Fe3Co2NbO8 (C2)

The starting structure is that of Co5SbO8 (R-3m), with the Co on one of its sites replaced by Fe, and Sb replaced by Nb.

Method
VASP relaxed the atoms and the lattice in PBE+U, with PBE PAW potentials (O, Fe_pv, Co, Nb_pv), a 520 eV cutoff, Gaussian smearing of 0.05 eV, U = 5.3 eV on Fe d, U = 3.32 eV on Co d and 5×5×2 k-points along the computed cell's own vectors. r2SCAN was run once at that geometry, with no U, from the same starting spins. The spins are collinear and spin–orbit coupling is left out, so no moment has an orbital part. An atom's moment is the part within a sphere round it, so the atoms' moments needn't add up to the cell's. In a test, such moments on V to Ni lay typically 0.2 to 0.4 μB from measured ordered moments. In a test, a search of spin orders like the one below ended with antiparallel spins for three in four known antiferromagnets, and with parallel ones for seven in eight ferromagnets.

Computing times, on virtual CPUs of a shared Intel Xeon server
Method | k-points | Work | Runs | Total CPU time
PBE+U (VASP) | 5×5×2 | 1 cell of 28 atoms, relaxed | 27 | 37 h
r2SCAN (VASP) | 5×5×2 | 1 cell of 28 atoms, fixed geometry | 1 | 6.6 h
A total includes any relaxation, mostly from another method's geometry, and further runs for band edges, spin states, other properties or references, whose cells and meshes can differ.

A machine-learned potential finds that the relaxed structure, once disturbed, distorts and gains about 18 meV per atom or more. The relaxed crystal lies within 0.1 Å of the higher symmetry C2/m. In a test of crystals so near a higher symmetry, about one in twenty had stopped over 1 meV per atom short of its minimum. The PBE+U formation energy is against the pure elements, each relaxed by the same method but with no U on Fe or Co. It includes the fitted corrections of Wang et al. (2021) that the Materials Project uses: −0.687 eV for each O, −2.256 eV for each Fe and −1.638 eV for each Co. In a test on known compounds, such values lay typically 0.05 eV per atom from measured enthalpies, and over 0.18 in one case of ten. It doesn't show whether the crystal is stable against other compounds.

Structure
The crystal is monoclinic (C2). Its 28-atom cell in fractional coordinates:
a, b, c = 6.05, 6.167, 10.69 Å; α, β, γ = 107.35°, 90°, 119.37°
O 0.1138 0.2268 0.8842
O 0.8501 0.2415 0.6232
O 0.391 0.2421 0.6229
O 0.8531 0.7073 0.625
O 0.6458 0.2927 0.875
O 0.6488 0.7579 0.8771
O 0.1086 0.7585 0.8768
O 0.387 0.7732 0.6158
O 0.6138 0.2268 0.3842
O 0.3501 0.2415 0.1232
O 0.891 0.2421 0.1229
O 0.3531 0.7073 0.125
O 0.1458 0.2927 0.375
O 0.1488 0.7579 0.3771
O 0.6086 0.7585 0.3768
O 0.887 0.7732 0.1158
Fe 0.748 0.5 0.75
Fe 0.501 0.501 0.0006
Fe 0.9999 0.499 0.9994
Fe 0.248 0.5 0.25
Fe 0.001 0.501 0.5006
Fe 0.4999 0.499 0.4994
Co 0.0511 0.1007 0.6876
Co 0.4504 0.8993 0.8124
Co 0.5511 0.1007 0.1876
Co 0.9504 0.8993 0.3124
Nb 0.0014 0 0
Nb 0.5014 0 0.5

Spin moments in μB, in the same order of atoms:
PBE+U: −0.03 0.02 0.07 0.05 0.05 0.07 0.02 −0.03 0.03 −0.02 −0.07 −0.05 −0.05 −0.07 −0.02 0.03 4.26 3.73 −3.73 −4.26 −3.73 3.73 −2.67 −2.67 2.67 2.67 0.00 0.00
r2SCAN: −0.04 −0.02 0.08 0.03 0.03 0.08 −0.02 −0.04 0.05 0.02 −0.08 −0.03 −0.03 −0.08 0.02 0.05 3.94 3.75 −3.75 −3.93 −3.75 3.75 −2.59 −2.59 2.59 2.59 0.00 0.00

Results
Net spin moment of the 28-atom cell: PBE+U gives 0.00 μB, r2SCAN gives 0.00 μB
Formation energy: PBE+U gives −1.868 eV/atom
Volume: PBE+U gives 11.66 Å³ per atom

In PBE+U the state given has antiparallel spins that cancel, and a gap at the computed k-points. Its spins started with sizes of 5 μB on Fe and 0.6 μB on Co. The cell was doubled to hold this order. The crystal was first relaxed from a start with parallel spins, and two other patterns of signs were then tried at that geometry. The lower lay 47 meV per atom of Co or Fe below the first state, so it was relaxed in its turn and is the one given. The first had parallel spins, with a net moment of 38.00 μB for this cell. An order that wasn't tried may lie lower. The relaxation kept the symmetry of the atoms and their starting spins. Any distortions of under 0.02 Å were then averaged out. The crystal started in the space group R-3m and ended in C2. That change may belong to this one state at 0 K, and need not be seen in a sample.